Computed properties of HfPdNiAl (P-3m1)

The starting structure is a calculated one from the Open Quantum Materials Database.

The geometry is from r2SCAN (our DFT code, 500 eV cutoff) under symmetry constraints. Single-point runs followed with the hybrid HSE06 (our DFT code). Values from PBEsol (our DFT code) and the machine-learned potential MACE-MPA-0 follow a separate relaxation.

Computing times, on virtual CPUs of a shared AMD EPYC server
Method | k-points | One run
r2SCAN (our DFT code) | 10×10×4 | 55 s on 1 CPU
r2SCAN (VASP) | 10×10×4 | not given
PBEsol (our DFT code) | 10×10×4 | 37 s on 1 CPU
r2SCAN+rVV10 (our DFT code) | 10×10×4 | 30 s on 1 CPU
HSE06 (our DFT code) | 10×10×4 | 1.8 min on 8 CPUs
HISS (our DFT code) | 10×10×4 | 44 s on 8 CPUs
MACE-MPA-0 | n/a | under 1 s on 1 CPU
One run is the wall time to compute the 8-atom cell from scratch, at fixed geometry with those k-points, plus any analysis of its bands, orbitals and charges, which differs between methods.

The properties listed below are for a state with no moment on Ni. HSE06 tends to make a metal's bands too wide and its moments too large, so a GGA is often nearer to measurement. The density of states is a broadened average over interpolated bands, and can be 20% or more from the value at the Fermi level itself.

Property | Method and value
Formation energy (eV/atom) | r2SCAN gives −0.741, PBEsol gives −0.735, MACE-MPA-0 gives −0.716
Volume per atom (Å³) | r2SCAN gives 15.54, PBEsol gives 15.34, MACE-MPA-0 gives 15.78
Bulk modulus (GPa) | PBEsol gives 168, MACE-MPA-0 gives 157
Density of states at E_F (states/eV per atom) | r2SCAN gives 0.51, HSE06 gives 0.44, PBEsol gives 0.55
Shear modulus (GPa) | PBEsol gives 63, MACE-MPA-0 gives 59
Debye temperature from elasticity (K) | PBEsol gives 337, MACE-MPA-0 gives 328
Highest phonon at Γ (cm⁻¹) | PBEsol gives 349, MACE-MPA-0 gives 340

It has no band gap in r2SCAN. It has none in HSE06 or HISS either.

At 0 K, PBEsol finds no imaginary vibration at the zone centre.

The crystal is trigonal (P-3m1). Its primitive cell in POSCAR format:
HfPdNiAl
1.0
2.0759 -3.5955 0
2.0759 3.5955 0
0 0 8.3304
Al Ni Pd Hf
2 2 2 2
Direct
0 0 0
0 0 0.5
0.6667 0.3333 0.9215
0.3333 0.6667 0.0785
0.6667 0.3333 0.5942
0.3333 0.6667 0.4058
0.6667 0.3333 0.2333
0.3333 0.6667 0.7667